Relaxed structures: V2RuIrRh8

Shear strain was applied to V2RuIrRh8 between [100] and [010]. The strain is the decrease of the right angle between them, in hundredths of a radian. Indices refer to the conventional cell of the ordered crystal (C2/m). Only the atoms relaxed in the strained cells.

V2RuIrRh8 (C2/m), +1.2% shear strain between [100] and [010], relaxed in r2SCAN:
{"group": "P-1", "cell": {"a": 5.326, "b": 5.391, "c": 5.984, "alpha": 103.0, "beta": 102.84, "gamma": 90.08}, "sites": [["Ir", "1c", 0, 0.5, 0], ["Rh", "2i", 0.1696, 0.6696, 0.6763], ["Rh", "2i", 0.1699, 0.1689, 0.6775], ["Rh", "2i", 0.3311, 0.3301, 0.3226], ["Rh", "2i", 0.3323, 0.8325, 0.327], ["Ru", "1d", 0.5, 0, 0], ["V", "1a", 0, 0, 0], ["V", "1e", 0.5, 0.5, 0]]}

V2RuIrRh8 (C2/m), +1.2% shear strain between [100] and [010], relaxed in PBEsol:
{"group": "P-1", "cell": {"a": 5.298, "b": 5.362, "c": 5.956, "alpha": 103.0, "beta": 102.84, "gamma": 90.05}, "sites": [["Ir", "1c", 0, 0.5, 0], ["Rh", "2i", 0.1693, 0.6693, 0.6753], ["Rh", "2i", 0.1696, 0.1686, 0.6765], ["Rh", "2i", 0.3314, 0.3304, 0.3236], ["Rh", "2i", 0.3325, 0.8326, 0.3277], ["Ru", "1d", 0.5, 0, 0], ["V", "1a", 0, 0, 0], ["V", "1e", 0.5, 0.5, 0]]}

V2RuIrRh8 (C2/m), +2.4% shear strain between [100] and [010], relaxed in r2SCAN:
{"group": "P-1", "cell": {"a": 5.294, "b": 5.423, "c": 5.984, "alpha": 103.08, "beta": 102.76, "gamma": 90.08}, "sites": [["Ir", "1c", 0, 0.5, 0], ["Rh", "2i", 0.1696, 0.6696, 0.6763], ["Rh", "2i", 0.1699, 0.1688, 0.6775], ["Rh", "2i", 0.3311, 0.3301, 0.3227], ["Rh", "2i", 0.3323, 0.8325, 0.3271], ["Ru", "1d", 0.5, 0, 0], ["V", "1a", 0, 0, 0], ["V", "1e", 0.5, 0.5, 0]]}

V2RuIrRh8 (C2/m), +2.4% shear strain between [100] and [010], relaxed in PBEsol:
{"group": "P-1", "cell": {"a": 5.266, "b": 5.394, "c": 5.956, "alpha": 103.08, "beta": 102.76, "gamma": 90.05}, "sites": [["Ir", "1c", 0, 0.5, 0], ["Rh", "2i", 0.1692, 0.6693, 0.6753], ["Rh", "2i", 0.1696, 0.1686, 0.6765], ["Rh", "2i", 0.3314, 0.3304, 0.3237], ["Rh", "2i", 0.3324, 0.8326, 0.3277], ["Ru", "1d", 0.5, 0, 0], ["V", "1a", 0, 0, 0], ["V", "1e", 0.5, 0.5, 0]]}

V2RuIrRh8 (C2/m), +3.6% shear strain between [100] and [010], relaxed in r2SCAN:
{"group": "P-1", "cell": {"a": 5.262, "b": 5.455, "c": 5.984, "alpha": 103.16, "beta": 102.68, "gamma": 90.08}, "sites": [["Ir", "1c", 0, 0.5, 0], ["Rh", "2i", 0.1695, 0.6697, 0.6763], ["Rh", "2i", 0.1699, 0.1688, 0.6776], ["Rh", "2i", 0.3311, 0.3301, 0.3228], ["Rh", "2i", 0.3322, 0.8326, 0.3271], ["Ru", "1d", 0.5, 0, 0], ["V", "1a", 0, 0, 0], ["V", "1e", 0.5, 0.5, 0]]}

V2RuIrRh8 (C2/m), +3.6% shear strain between [100] and [010], relaxed in PBEsol:
{"group": "P-1", "cell": {"a": 5.234, "b": 5.426, "c": 5.956, "alpha": 103.16, "beta": 102.68, "gamma": 90.05}, "sites": [["Ir", "1c", 0, 0.5, 0], ["Rh", "2i", 0.1692, 0.6694, 0.6752], ["Rh", "2i", 0.1696, 0.1686, 0.6765], ["Rh", "2i", 0.3314, 0.3304, 0.3238], ["Rh", "2i", 0.3323, 0.8327, 0.3277], ["Ru", "1d", 0.5, 0, 0], ["V", "1a", 0, 0, 0], ["V", "1e", 0.5, 0.5, 0]]}
